Computed properties of Hg2Zn3S2Se3 (R3m)

The starting structure is that of ZnSe (F-43m), with 2/5 of the Se replaced by S and 2/5 of the Zn replaced by Hg in one ordered arrangement.

The geometry is from PBEsol (VASP, 450 eV cutoff) under symmetry constraints. Single-point runs followed with the hybrid HSEsol (VASP) and r2SCAN (VASP). Values from the machine-learned potential PET-OMat-S follow a separate relaxation.

Computing times, on virtual CPUs of a shared server
Method | k-points | One run
PBEsol (VASP) | 7×7×2 | 2.8 min on 1 CPU
r2SCAN (VASP) | 7×7×2 | 8 min on 8 CPUs
HSEsol (VASP) | 4×4×1 | 3.5 min on 8 CPUs
PET-OMat-S | n/a | under 1 s on 1 CPU
One run is the wall time to compute the 10-atom cell from scratch, at fixed geometry with those k-points, plus any analysis of its bands, orbitals and charges, which differs between methods.

Spin-orbit coupling is left out of the properties listed below, though the crystal holds Hg. The formation energy's elemental references include the S8 molecule.

data_Hg2Zn3S2Se3
_symmetry_space_group_name_H-M 'R3m'
_symmetry_Int_Tables_number 160
_cell_length_a 4.036
_cell_length_b 4.036
_cell_length_c 50.161
_cell_angle_alpha 90
_cell_angle_beta 90
_cell_angle_gamma 120
loop_
_atom_site_label
_atom_site_fract_x
_atom_site_fract_y
_atom_site_fract_z
S1 0 0 0.3486
S2 0 0 0.1497
Zn1 0 0 0.0023
Zn2 0 0 0.3949
Zn3 0 0 0.6046
Se1 0 0 0.7442
Se2 0 0 0.5562
Se3 0 0 0.9536
Hg1 0 0 0.7966
Hg2 0 0 0.1993

Property | Method and value
Band gap (eV) | PBEsol gives 0.00, HSEsol gives 0.69, r2SCAN gives 0.25
Formation energy (eV/atom) | PBEsol gives −0.467, PET-OMat-S gives −0.476
Volume per atom (Å³) | PBEsol gives 23.58, PET-OMat-S gives 24.91
Bulk modulus (GPa) | PET-OMat-S gives 53

It has no band gap in PBEsol.

At 0 K, PET-OMat-S finds no imaginary vibration in a supercell of 40 atoms.